Relaxed structures: Pt2GeSi

The outermost plane of Ge on both faces of a (100) film of Pt2GeSi was replaced by Pd, Sn or Ta. The film has 16 atoms in its cell. They relaxed, at the in-plane lattice that an earlier step gave it.

A (100) film of Pt2GeSi, about 7 Å thick (on the ordered crystal's own axes), relaxed in PBEsol (VASP):
16
Lattice="5.7075 0 0 0 6.0149 0 0 0 18.4372" pbc="T T F"
Ge 3.259 5.574 6.322
Si 0.388 3.36 6.631
Pt 1.352 1.208 6.717
Pt 4.258 1.805 6.725
Pt 1.406 4.838 8.236
Si 5.356 0.504 8.332
Pt 4.355 4.235 8.264
Ge 2.54 2.535 8.378
Si 0.352 3.511 10.105
Ge 3.167 5.542 10.059
Pt 1.352 1.228 10.173
Pt 4.301 1.83 10.202
Pt 4.356 4.216 11.72
Pt 1.45 4.812 11.713
Si 5.319 0.353 11.806
Ge 2.448 2.567 12.116

A (100) film of Pt2GeSi, about 7 Å thick (on the ordered crystal's own axes), with Pd for the outermost Ge, relaxed in PBEsol (VASP):
16
Lattice="5.7075 0 0 0 6.0149 0 0 0 18.78" pbc="T T F"
Pd 3.897 4.95 6.577
Pt 4.141 1.834 6.666
Pt 1.402 1.61 6.791
Si 0.127 3.568 6.866
Si 5.403 0.253 7.807
Pt 1.713 4.949 8.115
Ge 2.782 2.694 8.546
Pt 4.874 4.201 9.084
Pt 0.834 1.194 9.696
Ge 2.926 5.702 10.234
Pt 3.995 1.941 10.665
Si 0.305 3.26 10.973
Si 5.58 0.561 11.914
Pt 4.305 4.618 11.989
Pt 1.567 4.841 12.114
Pd 1.81 1.942 12.203

A (100) film of Pt2GeSi, about 7 Å thick (on the ordered crystal's own axes), with Sn for the outermost Ge, relaxed in PBEsol (VASP):
16
Lattice="5.7075 0 0 0 6.0149 0 0 0 18.78" pbc="T T F"
Sn 3.297 5.42 6.202
Si 0.391 3.402 6.796
Pt 1.337 1.242 6.891
Pt 4.258 1.848 6.868
Pt 1.419 4.844 8.415
Si 5.329 0.509 8.474
Ge 2.557 2.555 8.534
Pt 4.382 4.239 8.515
Ge 3.151 5.562 10.246
Pt 1.325 1.232 10.265
Si 0.378 3.517 10.306
Pt 4.288 1.837 10.365
Pt 4.37 4.25 11.889
Pt 1.449 4.855 11.912
Si 5.316 0.395 11.984
Sn 2.41 2.413 12.578

A (100) film of Pt2GeSi, about 7 Å thick (on the ordered crystal's own axes), with Ta for the outermost Ge, relaxed in PBEsol (VASP):
16
Lattice="5.7075 0 0 0 6.0149 0 0 0 18.78" pbc="T T F"
Si 0.163 3.478 6.586
Ta 3.337 5.36 6.627
Pt 1.252 1.233 6.787
Pt 4.13 1.758 6.831
Pt 1.375 4.891 8.223
Ge 2.442 2.62 8.405
Si 5.258 0.527 8.487
Pt 4.366 4.191 8.66
Pt 1.342 1.184 10.12
Si 0.449 3.534 10.293
Ge 3.266 5.628 10.375
Pt 4.332 1.884 10.557
Pt 1.577 4.766 11.949
Pt 4.455 4.241 11.993
Si 5.544 0.471 12.194
Ta 2.37 2.353 12.153
